Relaxed structures: V2RuCoSi2

Shear strain was applied to V2RuCoSi2 between [010] and [001]. The strain is the decrease of the right angle between them, in hundredths of a radian. Indices refer to the conventional cell of the ordered crystal (Pmn21). Only the atoms relaxed in the strained cells.

V2RuCoSi2 (Pmn21), relaxed in r2SCAN (VASP):
{"group": "Pmn2_1", "cell": {"a": 3.642, "b": 6.019, "c": 6.966}, "sites": [["Co", "2a", 0, 0.9043, 0.4382], ["Ru", "2a", 0, 0.392, 0.0617], ["Si", "2a", 0, 0.0083, 0.1239], ["Si", "2a", 0, 0.5229, 0.375], ["V", "2a", 0, 0.273, 0.6813], ["V", "2a", 0, 0.7786, 0.8199]]}

V2RuCoSi2 (Pmn21), relaxed in WC (SIESTA):
{"group": "Pmn2_1", "cell": {"a": 3.659, "b": 5.978, "c": 6.965}, "sites": [["Co", "2a", 0, 0.9054, 0.4401], ["Ru", "2a", 0, 0.3923, 0.06], ["Si", "2a", 0, 0.0062, 0.1245], ["Si", "2a", 0, 0.5203, 0.3748], ["V", "2a", 0, 0.2745, 0.6817], ["V", "2a", 0, 0.7793, 0.8188]]}

V2RuCoSi2 (Pmn21), +1.2% shear strain between [010] and [001], relaxed in PBE (VASP):
{"group": "Pm", "cell": {"a": 6.029, "b": 3.681, "c": 6.999, "beta": 90.69}, "sites": [["Co", "1a", 0.9051, 0, 0.5599], ["Co", "1b", 0.0954, 0.5, 0.0606], ["Ru", "1a", 0.3925, 0, 0.939], ["Ru", "1b", 0.6077, 0.5, 0.4403], ["Si", "1a", 0.007, 0, 0.876], ["Si", "1a", 0.5211, 0, 0.6248], ["Si", "1b", 0.4791, 0.5, 0.125], ["Si", "1b", 0.9924, 0.5, 0.3756], ["V", "1a", 0.2734, 0, 0.3174], ["V", "1a", 0.7789, 0, 0.1802], ["V", "1b", 0.2219, 0.5, 0.6816], ["V", "1b", 0.7255, 0.5, 0.8195]]}

V2RuCoSi2 (Pmn21), +1.2% shear strain between [010] and [001], relaxed in WC (SIESTA):
{"group": "Pm", "cell": {"a": 5.978, "b": 3.659, "c": 6.965, "beta": 90.69}, "sites": [["Co", "1a", 0.9057, 0, 0.5596], ["Co", "1b", 0.0949, 0.5, 0.0603], ["Ru", "1a", 0.3924, 0, 0.9392], ["Ru", "1b", 0.6078, 0.5, 0.4406], ["Si", "1a", 0.0059, 0, 0.8758], ["Si", "1a", 0.5203, 0, 0.625], ["Si", "1b", 0.4798, 0.5, 0.1253], ["Si", "1b", 0.9935, 0.5, 0.3753], ["V", "1a", 0.274, 0, 0.317], ["V", "1a", 0.7796, 0, 0.1805], ["V", "1b", 0.2211, 0.5, 0.682], ["V", "1b", 0.7249, 0.5, 0.8193]]}

V2RuCoSi2 (Pmn21), +2.4% shear strain between [010] and [001], relaxed in PBE (VASP):
{"group": "Pm", "cell": {"a": 6.029, "b": 3.681, "c": 6.999, "beta": 91.38}, "sites": [["Co", "1a", 0.9054, 0, 0.5596], ["Co", "1b", 0.0956, 0.5, 0.0609], ["Ru", "1a", 0.3926, 0, 0.9383], ["Ru", "1b", 0.6079, 0.5, 0.441], ["Si", "1a", 0.0067, 0, 0.8762], ["Si", "1a", 0.5211, 0, 0.6247], ["Si", "1b", 0.4792, 0.5, 0.1252], ["Si", "1b", 0.9922, 0.5, 0.3754], ["V", "1a", 0.2729, 0, 0.3164], ["V", "1a", 0.7793, 0, 0.1794], ["V", "1b", 0.2223, 0.5, 0.6824], ["V", "1b", 0.7249, 0.5, 0.8205]]}

V2RuCoSi2 (Pmn21), +2.4% shear strain between [010] and [001], relaxed in WC (SIESTA):
{"group": "Pm", "cell": {"a": 5.978, "b": 3.659, "c": 6.965, "beta": 91.38}, "sites": [["Co", "1a", 0.9059, 0, 0.5593], ["Co", "1b", 0.0952, 0.5, 0.0606], ["Ru", "1a", 0.3925, 0, 0.9386], ["Ru", "1b", 0.608, 0.5, 0.4414], ["Si", "1a", 0.0056, 0, 0.876], ["Si", "1a", 0.5203, 0, 0.6249], ["Si", "1b", 0.48, 0.5, 0.1254], ["Si", "1b", 0.9933, 0.5, 0.3751], ["V", "1a", 0.2734, 0, 0.316], ["V", "1a", 0.7799, 0, 0.1797], ["V", "1b", 0.2215, 0.5, 0.6828], ["V", "1b", 0.7245, 0.5, 0.8203]]}

V2RuCoSi2 (Pmn21), +3.6% shear strain between [010] and [001], relaxed in PBE (VASP):
{"group": "Pm", "cell": {"a": 6.029, "b": 3.681, "c": 7.0, "beta": 92.06}, "sites": [["Co", "1a", 0.9058, 0, 0.5592], ["Co", "1b", 0.0958, 0.5, 0.0613], ["Ru", "1a", 0.3925, 0, 0.9377], ["Ru", "1b", 0.6081, 0.5, 0.4417], ["Si", "1a", 0.0063, 0, 0.8764], ["Si", "1a", 0.5211, 0, 0.6246], ["Si", "1b", 0.4793, 0.5, 0.1253], ["Si", "1b", 0.992, 0.5, 0.3752], ["V", "1a", 0.2723, 0, 0.3153], ["V", "1a", 0.7797, 0, 0.1787], ["V", "1b", 0.2227, 0.5, 0.6831], ["V", "1b", 0.7243, 0.5, 0.8215]]}

V2RuCoSi2 (Pmn21), +3.6% shear strain between [010] and [001], relaxed in r2SCAN (VASP):
{"group": "Pm", "cell": {"a": 6.02, "b": 3.642, "c": 6.967, "beta": 92.06}, "sites": [["Co", "1a", 0.9053, 0, 0.5607], ["Co", "1b", 0.0963, 0.5, 0.0627], ["Ru", "1a", 0.3922, 0, 0.9364], ["Ru", "1b", 0.6085, 0.5, 0.4404], ["Si", "1a", 0.0072, 0, 0.8766], ["Si", "1a", 0.5231, 0, 0.6247], ["Si", "1b", 0.4774, 0.5, 0.1254], ["Si", "1b", 0.991, 0.5, 0.3755], ["V", "1a", 0.2713, 0, 0.3156], ["V", "1a", 0.7797, 0, 0.1777], ["V", "1b", 0.2227, 0.5, 0.6823], ["V", "1b", 0.7253, 0.5, 0.8219]]}

V2RuCoSi2 (Pmn21), +3.6% shear strain between [010] and [001], relaxed in WC (SIESTA):
{"group": "Pm", "cell": {"a": 5.979, "b": 3.659, "c": 6.966, "beta": 92.06}, "sites": [["Co", "1a", 0.9064, 0, 0.5589], ["Co", "1b", 0.0953, 0.5, 0.0609], ["Ru", "1a", 0.3925, 0, 0.9378], ["Ru", "1b", 0.6083, 0.5, 0.442], ["Si", "1a", 0.0051, 0, 0.8763], ["Si", "1a", 0.5203, 0, 0.6248], ["Si", "1b", 0.48, 0.5, 0.1255], ["Si", "1b", 0.9932, 0.5, 0.3749], ["V", "1a", 0.2729, 0, 0.3149], ["V", "1a", 0.7802, 0, 0.179], ["V", "1b", 0.2219, 0.5, 0.6836], ["V", "1b", 0.7238, 0.5, 0.8213]]}
